Computed properties of HfTiPd2Ni2Al2 (P-4m2)

HfTiPd2Ni2Al2 was derived from HfPdNiAl (P-3m1) by relaxing it anew from a structure of space group F-43m, then making a 1 + 1 superlattice of Hf and Ti (110) planes.

We optimised the atoms and lattice with plane-wave r2SCAN in VASP, keeping the symmetry. We then ran the hybrid HSE06 (VASP) on the result. For comparison we relaxed it with the machine-learned potential MACE-MPA-0 and LDA (Quantum ESPRESSO).

Computing times, on virtual CPUs of a shared Intel Xeon server
Method | k-points | One run
r2SCAN (VASP) | 9×9×6 | not given
r2SCAN (GPAW) | 9×9×6 | 3 min on 8 CPUs
LDA (Quantum ESPRESSO) | 9×9×6 | not given
TM (VASP) | 9×9×6 | not given
r2SCAN+rVV10 (VASP) | 9×9×6 | not given
HSE06 (VASP) | 8×8×6 | not given
MACE-MPA-0 | n/a | under 1 s on 1 CPU
One run is the wall time to compute the 8-atom cell from scratch, at fixed geometry with those k-points, plus any analysis of its bands, orbitals and charges, which differs between methods. HSE06 (VASP) takes its exact exchange from every second k-point along each axis.

The properties listed below are for a state with no moment on Ni. HSE06 tends to make a metal's bands too wide and its moments too large, so a GGA is often nearer to measurement. The density of states is a broadened average over interpolated bands, and can be 20% or more from the value at the Fermi level itself.

{"space_group": "P-4m2 (No. 115)", "abc_angstrom": [4.341, 4.341, 6.133], "angles": [90, 90, 90], "sites": [["Al", "1d", 0, 0, 0.5], ["Al", "1b", 0.5, 0.5, 0], ["Ni", "2g", 0.5, 0, 0.2361], ["Pd", "2g", 0, 0.5, 0.2388], ["Ti", "1a", 0, 0, 0], ["Hf", "1c", 0.5, 0.5, 0.5]]}

Property | Method and value
Formation energy (eV/atom) | r2SCAN gives −0.699, MACE-MPA-0 gives −0.672
Volume per atom (Å³) | r2SCAN gives 14.45, MACE-MPA-0 gives 14.73, LDA gives 13.88
Bulk modulus (GPa) | MACE-MPA-0 gives 146
Density of states within 0.4 eV of E_F (states/eV per atom) | r2SCAN gives 0.63, HSE06 gives 0.45, LDA gives 0.65

It has no band gap in r2SCAN. It has none in HSE06 either.

At 0 K, MACE-MPA-0 finds a vibration that is very soft or unstable.